Relaxed structures: SrNi2Sb2

In SrNi2Sb2, every Sr atom was replaced by Ca, Ba, La or Sm. Each began in the structure of SrNi2Sb2, and the atoms and the lattice relaxed within its symmetry.

SrNi2Sb2 (I4/mmm), unstable to distortion according to a learned potential, relaxed in PBEsol (VASP):
{"group": "I4/mmm", "cell": {"a": 4.399, "c": 10.707}, "sites": [["Ni", "4d", 0, 0.5, 0.25], ["Sb", "4e", 0, 0, 0.3602], ["Sr", "2a", 0, 0, 0]]}

SrNi2Sb2 (I4/mmm), unstable to distortion according to a learned potential, relaxed in LDA (GPAW):
{"group": "I4/mmm", "cell": {"a": 4.342, "c": 10.569}, "sites": [["Ni", "4d", 0, 0.5, 0.25], ["Sb", "4e", 0, 0, 0.3601], ["Sr", "2a", 0, 0, 0]]}

SrNi2Sb2 (I4/mmm), unstable to distortion according to a learned potential, relaxed in BEEF-vdW (VASP):
{"group": "I4/mmm", "cell": {"a": 4.497, "c": 10.913}, "sites": [["Ni", "4d", 0, 0.5, 0.25], ["Sb", "4e", 0, 0, 0.3599], ["Sr", "2a", 0, 0, 0]]}

SrNi2Sb2 (I4/mmm), unstable to distortion according to a learned potential, relaxed in r2SCAN (VASP):
{"group": "I4/mmm", "cell": {"a": 4.43, "c": 10.844}, "sites": [["Ni", "4d", 0, 0.5, 0.25], ["Sb", "4e", 0, 0, 0.3592], ["Sr", "2a", 0, 0, 0]]}

SrNi2Sb2 (I4/mmm), unstable to distortion according to a learned potential, relaxed in HSE12 (VASP):
{"group": "I4/mmm", "cell": {"a": 4.432, "c": 10.567}, "sites": [["Ni", "4d", 0, 0.5, 0.25], ["Sb", "4e", 0, 0, 0.3585], ["Sr", "2a", 0, 0, 0]]}

CaNi2Sb2 (I4/mmm), unstable to distortion according to a learned potential, relaxed in BEEF-vdW (VASP):
{"group": "I4/mmm", "cell": {"a": 4.414, "c": 10.81}, "sites": [["Ca", "2a", 0, 0, 0], ["Ni", "4d", 0, 0.5, 0.25], ["Sb", "4e", 0, 0, 0.3638]]}

BaNi2Sb2 (I4/mmm), unstable to distortion according to a learned potential, relaxed in BEEF-vdW (VASP):
{"group": "I4/mmm", "cell": {"a": 4.576, "c": 11.233}, "sites": [["Ba", "2a", 0, 0, 0], ["Ni", "4d", 0, 0.5, 0.25], ["Sb", "4e", 0, 0, 0.354]]}

BaNi2Sb2 (I4/mmm), unstable to distortion according to a learned potential, relaxed in r2SCAN (VASP):
{"group": "I4/mmm", "cell": {"a": 4.508, "c": 11.287}, "sites": [["Ba", "2a", 0, 0, 0], ["Ni", "4d", 0, 0.5, 0.25], ["Sb", "4e", 0, 0, 0.3514]]}

LaNi2Sb2 (I4/mmm), unstable to distortion according to a learned potential, relaxed in LDA (GPAW):
{"group": "I4/mmm", "cell": {"a": 4.317, "c": 10.409}, "sites": [["La", "2a", 0, 0, 0], ["Ni", "4d", 0, 0.5, 0.25], ["Sb", "4e", 0, 0, 0.3619]]}

LaNi2Sb2 (I4/mmm), unstable to distortion according to a learned potential, relaxed in BEEF-vdW (VASP):
{"group": "I4/mmm", "cell": {"a": 4.447, "c": 10.699}, "sites": [["La", "2a", 0, 0, 0], ["Ni", "4d", 0, 0.5, 0.25], ["Sb", "4e", 0, 0, 0.3625]]}

LaNi2Sb2 (I4/mmm), unstable to distortion according to a learned potential, relaxed in r2SCAN (VASP):
{"group": "I4/mmm", "cell": {"a": 4.405, "c": 10.622}, "sites": [["La", "2a", 0, 0, 0], ["Ni", "4d", 0, 0.5, 0.25], ["Sb", "4e", 0, 0, 0.3612]]}

LaNi2Sb2 (I4/mmm), unstable to distortion according to a learned potential, relaxed in HSE12 (VASP):
{"group": "I4/mmm", "cell": {"a": 4.397, "c": 10.384}, "sites": [["La", "2a", 0, 0, 0], ["Ni", "4d", 0, 0.5, 0.25], ["Sb", "4e", 0, 0, 0.3607]]}

SmNi2Sb2 (I4/mmm), spin-polarized, not the ground state, unstable to distortion according to a learned potential, relaxed in PBEsol (VASP):
{"group": "I4/mmm", "cell": {"a": 4.315, "c": 10.6}, "sites": [["Ni", "4d", 0, 0.5, 0.25], ["Sb", "4e", 0, 0, 0.3641], ["Sm", "2a", 0, 0, 0]]}

SmNi2Sb2 (I4/mmm), spin-polarized, not the ground state, unstable to distortion according to a learned potential, relaxed in BEEF-vdW (VASP):
{"group": "I4/mmm", "cell": {"a": 4.428, "c": 10.78}, "sites": [["Ni", "4d", 0, 0.5, 0.25], ["Sb", "4e", 0, 0, 0.3632], ["Sm", "2a", 0, 0, 0]]}

CaNi2Sb2 (I4/mmm), held on the lattice of SrNi2Sb2, relaxed in PBEsol (VASP):
{"group": "I4/mmm", "cell": {"a": 4.399, "c": 10.706}, "sites": [["Ca", "2a", 0, 0, 0], ["Ni", "4d", 0, 0.5, 0.25], ["Sb", "4e", 0, 0, 0.3618]]}

CaNi2Sb2 (I4/mmm), held on the lattice of SrNi2Sb2, relaxed in BEEF-vdW (VASP):
{"group": "I4/mmm", "cell": {"a": 4.497, "c": 10.912}, "sites": [["Ca", "2a", 0, 0, 0], ["Ni", "4d", 0, 0.5, 0.25], ["Sb", "4e", 0, 0, 0.3616]]}

CaNi2Sb2 (I4/mmm), held on the lattice of SrNi2Sb2, relaxed in r2SCAN (VASP):
{"group": "I4/mmm", "cell": {"a": 4.43, "c": 10.844}, "sites": [["Ca", "2a", 0, 0, 0], ["Ni", "4d", 0, 0.5, 0.25], ["Sb", "4e", 0, 0, 0.3612]]}
